Relaxed structures: YFeF6

Films of YFeF6 with (001) faces were cut to different thicknesses. Each has the bulk's composition, and bare surfaces. The in-plane lattice was held at the bulk's, and all atoms relaxed.

YFeF6 (Fm-3m), spin-polarized, relaxed in PBEsol:
{"group": "Fm-3m", "cell": {"a": 8.194}, "sites": [["F", "24e", 0, 0, 0.264], ["Fe", "4b", 0, 0, 0.5], ["Y", "4a", 0, 0, 0]]}

The (001) surface of YFeF6 (Fm-3m), 4.1 Å film, spin-polarized, relaxed in HSE06:
8
Lattice="5.8062 0 0 0 5.8062 0 0 0 16.868" pbc="T T F"
F 0 0 6.625
Fe 0 0 8.434
F 1.434 1.434 8.434
F 4.373 1.434 8.434
Y 2.903 2.903 8.434
F 1.434 4.373 8.434
F 4.373 4.373 8.434
F 0 0 10.243

The (001) surface of YFeF6 (Fm-3m), 4.1 Å film, spin-polarized, relaxed in PBEsol:
8
Lattice="5.794 0 0 0 5.794 0 0 0 16.868" pbc="T T F"
F 0 0 6.624
Fe 0 0 8.434
F 1.434 1.434 8.434
F 4.36 1.434 8.434
Y 2.897 2.897 8.434
F 1.434 4.36 8.434
F 4.36 4.36 8.434
F 0 0 10.244

The (001) surface of YFeF6 (Fm-3m), 4.1 Å film, spin-polarized, relaxed in r2SCAN:
8
Lattice="5.8048 0 0 0 5.8048 0 0 0 16.868" pbc="T T F"
F 0 0 6.621
Fe 0 0 8.434
F 1.43 1.43 8.434
F 4.375 1.43 8.434
Y 2.902 2.902 8.434
F 1.43 4.375 8.434
F 4.375 4.375 8.434
F 0 0 10.247

The (001) surface of YFeF6 (Fm-3m), 8.2 Å film, spin-polarized, relaxed in HSE06:
16
Lattice="5.8062 0 0 0 5.8062 0 0 0 20.9649" pbc="T T F"
F 0 0 6.388
Fe 0 0 8.155
F 1.399 1.399 8.35
F 4.407 1.399 8.35
F 1.399 4.407 8.35
F 4.407 4.407 8.35
Y 2.903 2.903 8.676
F 0 0 10.214
F 2.903 2.903 10.751
Y 0 0 12.289
F 1.504 1.504 12.614
F 4.302 1.504 12.614
F 1.504 4.302 12.614
F 4.302 4.302 12.614
Fe 2.903 2.903 12.81
F 2.903 2.903 14.577

The (001) surface of YFeF6 (Fm-3m), 8.2 Å film, spin-polarized, relaxed in PBEsol:
16
Lattice="5.794 0 0 0 5.794 0 0 0 20.9649" pbc="T T F"
F 0 0 6.373
Fe 0 0 8.144
F 1.4 1.4 8.339
F 4.394 1.4 8.339
F 1.4 4.394 8.339
F 4.394 4.394 8.339
Y 2.897 2.897 8.694
F 0 0 10.209
F 2.897 2.897 10.756
Y 0 0 12.271
F 1.497 1.497 12.626
F 4.297 1.497 12.626
F 1.497 4.297 12.626
F 4.297 4.297 12.626
Fe 2.897 2.897 12.821
F 2.897 2.897 14.592

The (001) surface of YFeF6 (Fm-3m), 12.3 Å film, spin-polarized, relaxed in HSE06:
24
Lattice="5.8062 0 0 0 5.8062 0 0 0 25.0619" pbc="T T F"
F 0 0 6.522
Fe 0 0 8.306
F 1.398 1.398 8.392
F 4.408 1.398 8.392
F 1.398 4.408 8.392
F 4.408 4.408 8.392
Y 2.903 2.903 8.53
F 0 0 10.341
F 2.903 2.903 10.611
Y 0 0 12.531
F 1.541 1.541 12.531
F 4.265 1.541 12.531
Fe 2.903 2.903 12.531
F 1.541 4.265 12.531
F 4.265 4.265 12.531
F 2.903 2.903 14.451
F 0 0 14.721
Y 2.903 2.903 16.532
F 1.398 1.398 16.67
F 4.408 1.398 16.67
F 1.398 4.408 16.67
F 4.408 4.408 16.67
Fe 0 0 16.756
F 0 0 18.54

The (001) surface of YFeF6 (Fm-3m), 12.3 Å film, spin-polarized, relaxed in PBEsol:
24
Lattice="5.794 0 0 0 5.794 0 0 0 25.0619" pbc="T T F"
F 0 0 6.523
Fe 0 0 8.312
F 1.398 1.398 8.388
F 4.396 1.398 8.388
F 1.398 4.396 8.388
F 4.396 4.396 8.388
Y 2.897 2.897 8.542
F 0 0 10.352
F 2.897 2.897 10.611
Y 0 0 12.531
F 1.536 1.536 12.531
F 4.258 1.536 12.531
Fe 2.897 2.897 12.531
F 1.536 4.258 12.531
F 4.258 4.258 12.531
F 2.897 2.897 14.451
F 0 0 14.71
Y 2.897 2.897 16.52
F 1.398 1.398 16.674
F 4.396 1.398 16.674
F 1.398 4.396 16.674
F 4.396 4.396 16.674
Fe 0 0 16.75
F 0 0 18.538

The (001) surface of YFeF6 (Fm-3m), 12.3 Å film, spin-polarized, relaxed in r2SCAN:
24
Lattice="5.8048 0 0 0 5.8048 0 0 0 25.0619" pbc="T T F"
F 0 0 6.524
Fe 0 0 8.314
F 1.395 1.395 8.398
F 4.41 1.395 8.398
F 1.395 4.41 8.398
F 4.41 4.41 8.398
Y 2.902 2.902 8.529
F 0 0 10.342
F 2.902 2.902 10.611
Y 0 0 12.531
F 1.542 1.542 12.531
F 4.263 1.542 12.531
Fe 2.902 2.902 12.531
F 1.542 4.263 12.531
F 4.263 4.263 12.531
F 2.902 2.902 14.451
F 0 0 14.719
Y 2.902 2.902 16.533
Fe 0 0 16.748
F 1.395 1.395 16.664
F 4.41 1.395 16.664
F 1.395 4.41 16.664
F 4.41 4.41 16.664
F 0 0 18.538
